Tetragonal Er2MnGa10 from first principles

The starting structure is that of La2NiGa10 (I4/mmm), with La replaced by Er, and Ni replaced by Mn.

Method
VASP relaxed the atoms and the lattice in PBE, with PBE PAW potentials (Mn_pv, Ga_d, Er_3), a 520 eV cutoff, Gaussian smearing of 0.1 eV and 6×6×6 k-points along the computed cell's own vectors. The spins are collinear and spin–orbit coupling is left out, so no moment has an orbital part. An atom's moment is the part within a sphere round it, so the atoms' moments needn't add up to the cell's. In a test, such moments on V to Ni lay typically 0.2 to 0.4 μB from measured ordered moments. In a test, a search of spin orders like the one below ended with antiparallel spins for three in four known antiferromagnets, and with parallel ones for seven in eight ferromagnets.

Computing times, on virtual CPUs of a shared server
Method | k-points | Work | Runs | Total CPU time
PBE (VASP) | 6×6×6 | 1 cell of 13 atoms, relaxed | 10 | 13 h
A total includes any relaxation, mostly from another method's geometry, and further runs for band edges, spin states, other properties or references, whose cells and meshes can differ.

A machine-learned potential finds that the relaxed structure, once disturbed, distorts and gains about 14 meV per atom or more. The 4f electrons of Er are frozen in the core, as in Er³⁺, so no computed moment includes theirs. By Hund's rules the free ion has 9 μB, from spin and orbit together, and a crystal's field can lower that. The PBE formation energy is against the pure elements, each relaxed by the same method, and has no fitted corrections. In a test on known compounds, such values lay typically 0.05 eV per atom from measured enthalpies, and over 0.18 in one case of ten. It doesn't show whether the crystal is stable against other compounds.

Structure
The crystal is tetragonal (I4/mmm). Its 13-atom cell in POSCAR format:
Er2MnGa10
1.0
0 -4.2024 0
-4.2024 0 0
2.1012 -2.1012 -14.1055
Mn Ga Er
1 10 2
Direct
0.5 0.5 0
0.75 0.75 0.5
0.25 0.25 0.5
0.5503 0.9497 0.8994
0.0503 0.4497 0.8994
0.4497 0.0503 0.1006
0.9497 0.5503 0.1006
0.891 0.109 0.2179
0.109 0.891 0.7821
0.805 0.195 0.39
0.195 0.805 0.61
0.6341 0.3659 0.7318
0.3659 0.6341 0.2682

Spin moments in μB, without the 4f electrons of Er, in the same order of atoms:
PBE: 2.37 −0.01 −0.01 −0.03 −0.03 −0.03 −0.03 0.00 0.00 −0.01 −0.01 −0.07 −0.07

Results
Net spin moment of the 13-atom cell, without the 4f electrons of Er: PBE gives 2.08 μB
Formation energy: PBE gives −0.263 eV/atom
Volume: PBE gives 19.16 Å³ per atom

In PBE the state given has parallel spins, and no gap or one of under 0.1 eV. Its spins started with sizes of 4 μB on Mn. The crystal was first relaxed from a start with parallel spins, and two other patterns of signs were then tried at that geometry. The first state is the one given. The nearest other had antiparallel spins that cancel, and lay 3 meV per atom of Mn above it. So small a difference leaves the true order open. The relaxation kept the symmetry of the atoms and their starting spins. Any distortions of under 0.02 Å were then averaged out.